PdNi7 (C2/m)

PdNi7 was built from PtNi7 (C2/m; itself made from Ni by substitution) by replacing Pt by Pd.

PBEsol: plane-wave DFT, gave the structure
PET-OMat-S: machine-learned potential, relaxed for itself
r2SCAN: meta-GGA DFT, at the PBEsol geometry

Computing times, on virtual CPUs of a shared Intel Xeon (Granite Rapids) server
Method | k-points | One run
PBEsol | 9×9×9 | 93 s on 8 CPUs
r2SCAN | 9×9×9 | 3.2 min on 6 CPUs
PET-OMat-S | n/a | under 1 s on 1 CPU
One run is the wall time to compute the 8-atom cell from scratch, at fixed geometry with those k-points, plus any analysis of its bands, orbitals and charges, which differs between methods.

The density of states is a broadened average over interpolated bands, and can be 20% or more from the value at the Fermi level itself. Bulk PdNi7 was computed with parallel spins. At its relaxed geometry under PBEsol, the lower of two antiparallel starts ends about 40 meV per magnetic atom higher, and no other order was tried.

The crystal is monoclinic (C2/m). Its primitive cell in JSON:
{"lattice_angstrom": [[4.3225, -2.4994, -0.0029], [4.3225, 2.4994, -0.0029], [-1.4435, 0.0, 4.0662]], "species": ["Ni", "Ni", "Ni", "Ni", "Ni", "Ni", "Ni", "Pd"], "fractional": [[0.0, 0.0, 0.0], [0.0, 0.5, 0.0], [0.2421, 0.7579, 0.5], [0.5, 0.0, 0.0], [0.2463, 0.2463, 0.4893], [0.7579, 0.2421, 0.5], [0.7537, 0.7537, 0.5107], [0.5, 0.5, 0.0]]}

Property | PBEsol | PET-OMat-S | r2SCAN
Formation energy (eV/atom) | 0.031 | 0.025 | n/a
Spin moment per atom (μB) | 0.60 | n/a | 0.70
Volume per atom (Å³) | 10.98 | 11.40 | n/a
Bulk modulus (GPa) | n/a | 199 | n/a
Density of states at E_F (states/eV per atom) | 1.61 | n/a | 1.21

It has no band gap in PBEsol, and the states at the Fermi level are mainly Ni d.

At 0 K, PET-OMat-S finds no imaginary vibration in a supercell of 64 atoms. In PBEsol it is unstable against its elements.